Relaxed structures: Fe6SnSi

A uniaxial stress strained Fe6SnSi along [110]. Positive strain is tensile. Indices refer to the conventional cell of the ordered crystal (P4/mmm). On the cubic axes of the simpler crystal in which Si and Sn aren't told apart, [110] is of the type <100>. The atoms and the rest of the lattice relaxed, so that the only stress is the imposed one.

Fe6SnSi (P4/mmm), +1.2% uniaxial strain along [110], spin-polarized, relaxed in PBEsol (GPAW):
{"group": "Cmmm", "cell": {"a": 5.598, "b": 5.673, "c": 5.99}, "sites": [["Fe", "2a", 0, 0, 0], ["Fe", "2c", 0, 0.5, 0.5], ["Fe", "8m", 0.25, 0.25, 0.2285], ["Si", "2b", 0, 0.5, 0], ["Sn", "2d", 0, 0, 0.5]]}

Fe6SnSi (P4/mmm), +2.4% uniaxial strain along [110], spin-polarized, relaxed in PBEsol (GPAW):
{"group": "Cmmm", "cell": {"a": 5.592, "b": 5.741, "c": 5.933}, "sites": [["Fe", "2a", 0, 0, 0], ["Fe", "2c", 0, 0.5, 0.5], ["Fe", "8m", 0.25, 0.25, 0.2288], ["Si", "2b", 0, 0.5, 0], ["Sn", "2d", 0, 0, 0.5]]}

Fe6SnSi (P4/mmm), +3.6% uniaxial strain along [110], spin-polarized, relaxed in PBEsol (GPAW):
{"group": "Cmmm", "cell": {"a": 5.584, "b": 5.808, "c": 5.878}, "sites": [["Fe", "2a", 0, 0, 0], ["Fe", "2c", 0, 0.5, 0.5], ["Fe", "8m", 0.25, 0.25, 0.229], ["Si", "2b", 0, 0.5, 0], ["Sn", "2d", 0, 0, 0.5]]}

Fe6SnSi (P4/mmm), +3.6% uniaxial strain along [110], other dimensions held, spin-polarized, relaxed in PBEsol (GPAW):
{"group": "Cmmm", "cell": {"a": 5.606, "b": 5.808, "c": 6.045}, "sites": [["Fe", "2a", 0, 0, 0], ["Fe", "2c", 0, 0.5, 0.5], ["Fe", "8m", 0.25, 0.25, 0.2277], ["Si", "2b", 0, 0.5, 0], ["Sn", "2d", 0, 0, 0.5]]}
